Crystal record: Ca4Cu8PbGeAs6 (I-42m)

Ca4Cu8PbGeAs6 was modelled from Ca2Cu4GeAs3 (P-4m2) by replacing 50% of the Ge by Si in an ordered pattern, then replacing Si by Pb.

Method
Structure relaxed by r2SCAN in our DFT code. Relaxed separately: the hybrid HSE06 (our DFT code) and PBEsol (our DFT code).

Computing times, on virtual CPUs of a shared AMD EPYC server
Method | k-points | One run
r2SCAN (our DFT code) | 6×6×6 | 2.6 min on 2 CPUs
r2SCAN (VASP) | 6×6×6 | not given
PBEsol (our DFT code) | 6×6×6 | 2.1 min on 2 CPUs
r2SCAN+SOC (our DFT code) | 6×6×6 | 2.7 min on 6 CPUs
OFR2 (VASP) | 6×6×6 | not given
HSE06 (our DFT code) | 6×6×6 | 1.9 min on 16 CPUs
HSE03 (our DFT code) | 6×6×6 | 2.8 min on 16 CPUs
One run is the wall time to compute the 20-atom cell from scratch, at fixed geometry with those k-points, plus any analysis of its bands, orbitals and charges, which differs between methods.

HSE06 tends to make a metal's bands too wide and its moments too large, so a GGA is often nearer to measurement. The density of states is a broadened average over interpolated bands, and can be 20% or more from the value at the Fermi level itself.

Structure
The crystal is tetragonal (I-42m). Its primitive cell in extended XYZ format, in Å:
20
Lattice="-4.1683 4.1683 0 -4.1683 -4.1683 0 4.1683 0 10.4401" pbc="T T T"
Ca -4.164 -2.084 2.423
Ca -4.173 2.084 2.423
Ca 2.084 0.004 8.017
Ca -2.084 -0.004 8.017
Cu 0 0 0
Cu -4.168 0 0
Cu -2.084 -2.084 0.017
Cu -2.084 -2.084 10.423
Cu -0.156 2.084 6.711
Cu 0.156 -2.084 6.711
Cu -6.252 -0.156 3.729
Cu -2.084 0.156 3.729
Pb -2.084 -2.084 5.22
Ge -2.084 2.084 5.22
As 0 0 5.22
As -4.168 0 5.22
As -0.011 2.084 9.065
As 0.011 -2.084 9.065
As -6.252 -0.011 1.375
As -2.084 0.011 1.375

Properties
Property | r2SCAN | HSE06 | PBEsol
Formation energy (eV/atom) | −0.525 | −0.536 | −0.476
Volume per atom (Å³) | 18.14 | 18.48 | 17.73
Density of states within 0.4 eV of E_F (states/eV per atom) | 0.26 | 0.22 | 0.27

It has no band gap in r2SCAN, and the states at the Fermi level are mainly As p and Cu d. It has none in HSE06 or HSE03 either.

Stability
At 0 K, the machine-learned potential PET-OMAD-S finds no imaginary vibration in a supercell of 80 atoms.